MgScGa (Pnma)

The starting structure is a calculated one from the Alexandria database (agm003101210).

How was it computed?
We optimised the atoms and lattice with plane-wave r2SCAN in VASP, keeping the symmetry. We then ran BEEF-vdW (VASP) on the result. For comparison we relaxed it with PBEsol (GPAW) and the machine-learned potential PET-OMAD-S.

Computing times, on virtual CPUs of a shared Intel Xeon server
Method | k-points | One run
r2SCAN (VASP) | 5×8×4 | not given
r2SCAN (GPAW) | 5×8×4 | 8.7 min on 8 CPUs
PBEsol (GPAW) | 5×8×4 | 3.4 min on 8 CPUs
BEEF-vdW (VASP) | 5×8×4 | not given
PET-OMAD-S | n/a | under 1 s on 1 CPU
One run is the wall time to compute the 12-atom cell from scratch, at fixed geometry with those k-points, plus any analysis of its bands, orbitals and charges, which differs between methods.

BEEF-vdW is a GGA with nonlocal correlation for dispersion forces, fitted with surface chemistry in mind. The density of states is a broadened average over interpolated bands, and can be 20% or more from the value at the Fermi level itself.

Where are the atoms?
The crystal is orthorhombic (Pnma). Its primitive cell in extended XYZ format, in Å:
12
Lattice="6.8257 0 0 0 4.2597 0 0 0 8.2572" pbc="T T T"
Mg 4.45 1.065 0.474
Mg 2.376 3.195 7.783
Mg 5.789 3.195 4.603
Mg 1.037 1.065 3.654
Sc 3.608 1.065 5.639
Sc 3.217 3.195 2.618
Sc 6.63 3.195 1.51
Sc 0.195 1.065 6.747
Ga 5.063 1.065 3.106
Ga 1.762 3.195 5.151
Ga 5.175 3.195 7.234
Ga 1.65 1.065 1.023

What does the calculation predict?
Method | Formation energy (eV/atom) | Volume per atom (Å³) | Bulk modulus (GPa) | Density of states within 0.4 eV of E_F (states/eV per atom)
r2SCAN | −0.467 | 20.01 | n/a | 0.51
PBEsol | −0.411 | 19.62 | n/a | 0.59
PET-OMAD-S | −0.424 | 19.56 | 62 | n/a
BEEF-vdW | n/a | n/a | n/a | 0.62

It has no band gap in r2SCAN, and the states at the Fermi level are mainly Sc d.

What is known of its stability?
At 0 K, PET-OMAD-S finds no imaginary vibration in a supercell of 48 atoms.